Relaxed structures: CuGaTe2

In CuGaTe2, one Cu atom in 8 was replaced by Mn, Co or Pb. All runs used one cell of 32 atoms, in which the atoms and the lattice relaxed.

CuGaTe2 (I-42d), relaxed in HISS:
{"group": "I-42d", "cell": {"a": 6.038, "c": 11.955}, "sites": [["Cu", "4a", 0, 0, 0], ["Ga", "4b", 0, 0, 0.5], ["Te", "8d", 0.2457, 0.75, 0.125]]}

Mn substituting for Cu in CuGaTe2 (I-42d), 1 in 8, spin-polarized, relaxed in r2SCAN:
{"group": "I-4", "cell": {"a": 8.587, "c": 24.169}, "sites": [["Cu", "2a", 0, 0, 0], ["Cu", "2c", 0, 0.5, 0.25], ["Cu", "2d", 0, 0.5, 0.75], ["Cu", "8g", 0.2438, 0.7502, 0.8737], ["Ga", "4e", 0, 0, 0.2509], ["Ga", "4f", 0, 0.5, 0.5001], ["Ga", "8g", 0.2456, 0.2495, 0.8733], ["Mn", "2b", 0, 0, 0.5], ["Te", "8g", 0.0048, 0.7567, 0.9376], ["Te", "8g", 0.0063, 0.2568, 0.6879], ["Te", "8g", 0.0066, 0.7502, 0.4337], ["Te", "8g", 0.0067, 0.2544, 0.1885]]}

Mn substituting for Cu in CuGaTe2 (I-42d), 1 in 8, spin-polarized, relaxed in PBEsol:
{"group": "I-4", "cell": {"a": 8.507, "c": 23.976}, "sites": [["Cu", "2a", 0, 0, 0], ["Cu", "2c", 0, 0.5, 0.25], ["Cu", "2d", 0, 0.5, 0.75], ["Cu", "8g", 0.2447, 0.7501, 0.8741], ["Ga", "4e", 0, 0, 0.2505], ["Ga", "4f", 0, 0.5, 0.0003], ["Ga", "8g", 0.2469, 0.25, 0.8737], ["Mn", "2b", 0, 0, 0.5], ["Te", "8g", 0.0061, 0.7579, 0.9377], ["Te", "8g", 0.0081, 0.2566, 0.1881], ["Te", "8g", 0.0081, 0.2581, 0.6878], ["Te", "8g", 0.0084, 0.7544, 0.4347]]}

Mn substituting for Cu in CuGaTe2 (I-42d), 1 in 8, spin-polarized, relaxed in HISS:
{"group": "I-4", "cell": {"a": 8.596, "c": 24.092}, "sites": [["Cu", "2a", 0, 0, 0], ["Cu", "2c", 0, 0.5, 0.25], ["Cu", "2d", 0, 0.5, 0.75], ["Cu", "8g", 0.2429, 0.7503, 0.8737], ["Ga", "4e", 0, 0, 0.2511], ["Ga", "4f", 0, 0.5, 0.5008], ["Ga", "8g", 0.2454, 0.2491, 0.873], ["Mn", "2b", 0, 0, 0.5], ["Te", "8g", 0.0009, 0.7542, 0.9376], ["Te", "8g", 0.003, 0.2538, 0.6877], ["Te", "8g", 0.0035, 0.2509, 0.1887], ["Te", "8g", 0.0035, 0.7453, 0.4335]]}

Mn substituting for Cu in CuGaTe2 (I-42d), 1 in 8, spin-polarized, relaxed in HSE06:
{"group": "I-4", "cell": {"a": 8.631, "c": 24.243}, "sites": [["Cu", "2a", 0, 0, 0], ["Cu", "2c", 0, 0.5, 0.25], ["Cu", "2d", 0, 0.5, 0.75], ["Cu", "8g", 0.2436, 0.7502, 0.8736], ["Ga", "4e", 0, 0, 0.2508], ["Ga", "4f", 0, 0.5, 0.5008], ["Ga", "8g", 0.2451, 0.2496, 0.8731], ["Mn", "2b", 0, 0, 0.5], ["Te", "8g", 0.0025, 0.7557, 0.9374], ["Te", "8g", 0.0041, 0.7475, 0.4335], ["Te", "8g", 0.0042, 0.2547, 0.6879], ["Te", "8g", 0.0042, 0.2526, 0.1886]]}

Co substituting for Cu in CuGaTe2 (I-42d), 1 in 8, spin-polarized, relaxed in r2SCAN:
{"group": "I-4", "cell": {"a": 8.543, "c": 23.98}, "sites": [["Co", "2b", 0, 0, 0.5], ["Cu", "2a", 0, 0, 0], ["Cu", "2c", 0, 0.5, 0.25], ["Cu", "2d", 0, 0.5, 0.75], ["Cu", "8g", 0.2492, 0.2507, 0.6249], ["Ga", "4e", 0, 0, 0.2496], ["Ga", "4f", 0, 0.5, 0.0001], ["Ga", "8g", 0.2491, 0.2495, 0.3751], ["Te", "8g", 0.0048, 0.7555, 0.9375], ["Te", "8g", 0.0055, 0.2554, 0.6877], ["Te", "8g", 0.0059, 0.2562, 0.1872], ["Te", "8g", 0.007, 0.759, 0.4382]]}

Co substituting for Cu in CuGaTe2 (I-42d), 1 in 8, spin-polarized, relaxed in PBEsol:
{"group": "I-4", "cell": {"a": 8.469, "c": 23.811}, "sites": [["Co", "2b", 0, 0, 0.5], ["Cu", "2a", 0, 0, 0], ["Cu", "2c", 0, 0.5, 0.25], ["Cu", "2d", 0, 0.5, 0.75], ["Cu", "8g", 0.2488, 0.2504, 0.6248], ["Ga", "4e", 0, 0, 0.2491], ["Ga", "4f", 0, 0.5, 0.0005], ["Ga", "8g", 0.2474, 0.249, 0.3756], ["Te", "8g", 0.0062, 0.7569, 0.9375], ["Te", "8g", 0.0071, 0.2567, 0.6878], ["Te", "8g", 0.0076, 0.2587, 0.1868], ["Te", "8g", 0.01, 0.7643, 0.4392]]}

Pb substituting for Cu in CuGaTe2 (I-42d), 1 in 8, relaxed in r2SCAN:
{"group": "I-4", "cell": {"a": 8.679, "c": 24.452}, "sites": [["Cu", "2a", 0, 0, 0], ["Cu", "2c", 0, 0.5, 0.25], ["Cu", "2d", 0, 0.5, 0.75], ["Cu", "8g", 0.2349, 0.7536, 0.871], ["Ga", "4e", 0, 0, 0.2549], ["Ga", "4f", 0, 0.5, 0.5013], ["Ga", "8g", 0.2385, 0.2432, 0.8704], ["Pb", "2b", 0, 0, 0.5], ["Te", "8g", 0.0052, 0.76, 0.9376], ["Te", "8g", 0.0059, 0.26, 0.6871], ["Te", "8g", 0.0063, 0.721, 0.4242], ["Te", "8g", 0.0086, 0.2488, 0.1924]]}

Pb substituting for Cu in CuGaTe2 (I-42d), 1 in 8, relaxed in PBEsol:
{"group": "I-4", "cell": {"a": 8.606, "c": 24.296}, "sites": [["Cu", "2a", 0, 0, 0], ["Cu", "2c", 0, 0.5, 0.25], ["Cu", "2d", 0, 0.5, 0.75], ["Cu", "8g", 0.2345, 0.7538, 0.871], ["Ga", "4e", 0, 0, 0.255], ["Ga", "4f", 0, 0.5, 0.5017], ["Ga", "8g", 0.2386, 0.2433, 0.8704], ["Pb", "2b", 0, 0, 0.5], ["Te", "8g", 0.0068, 0.7617, 0.9376], ["Te", "8g", 0.0077, 0.2619, 0.6871], ["Te", "8g", 0.0084, 0.7206, 0.424], ["Te", "8g", 0.0102, 0.2507, 0.1924]]}

Pb substituting for Cu in CuGaTe2 (I-42d), 1 in 8, relaxed in HSE06:
{"group": "I-4", "cell": {"a": 8.712, "c": 24.535}, "sites": [["Cu", "2a", 0, 0, 0], ["Cu", "2c", 0, 0.5, 0.25], ["Cu", "2d", 0, 0.5, 0.75], ["Cu", "8g", 0.2351, 0.7525, 0.8714], ["Ga", "4e", 0, 0, 0.2544], ["Ga", "4f", 0, 0.5, 0.5018], ["Ga", "8g", 0.2393, 0.2432, 0.8702], ["Pb", "2b", 0, 0, 0.5], ["Te", "8g", 0.0013, 0.7588, 0.9372], ["Te", "8g", 0.0029, 0.2572, 0.6872], ["Te", "8g", 0.0034, 0.7204, 0.4248], ["Te", "8g", 0.0065, 0.2474, 0.1921]]}
